Computed properties of CdMg2ZnTe4 (P-42m)

CdMg2ZnTe4 was built from CdHg2ZnTe4 (P-42m; itself made from CdHg3Te4 by substitution) by replacing Hg by Mg.

Method
PBEsol: plane-wave DFT (VASP), gave the structure
SevenNet-l3i5+D3(BJ): machine-learned potential, relaxed for itself

Computing times, on virtual CPUs of a shared server
Method | k-points | One run
PBEsol (VASP) | 4×4×4 | 3.1 min on 1 CPU
SevenNet-l3i5+D3(BJ) | n/a | under 1 s on 1 CPU
One run is the wall time to compute the 8-atom cell from scratch, at fixed geometry with those k-points, plus any analysis of its bands, orbitals and charges, which differs between methods.

Spin-orbit coupling is left out of the properties listed below, though the crystal holds Te.

Structure
The crystal is tetragonal (P-42m). Its primitive cell in fractional coordinates:
a, b, c = 6.359, 6.359, 6.365 Å; α, β, γ = 90°, 90°, 90°
Zn 0.5 0.5 0
Cd 0 0 0
Te 0.2607 0.2607 0.2433
Te 0.7393 0.7393 0.2433
Te 0.2607 0.7393 0.7567
Te 0.7393 0.2607 0.7567
Mg 0 0.5 0.5
Mg 0.5 0 0.5

Mg has 4 Te at 2.78 Å; Zn has 4 Te at 2.65 Å; Cd has 4 Te at 2.81 Å.

Properties
Band gap (eV): PBEsol gives 1.48
Formation energy (eV/atom): PBEsol gives −0.593, SevenNet-l3i5+D3(BJ) gives −0.588
Volume per atom (Å³): PBEsol gives 32.17, SevenNet-l3i5+D3(BJ) gives 32.23
Bulk modulus (GPa): SevenNet-l3i5+D3(BJ) gives 41
Highest TO phonon at Γ (cm⁻¹): PBEsol gives 263, SevenNet-l3i5+D3(BJ) gives 255

In PBEsol the gap is direct; the valence edge is mainly Te p; the conduction edge is mainly Te s and Zn s.

Stability
At 0 K, PBEsol finds no imaginary vibration at the zone centre.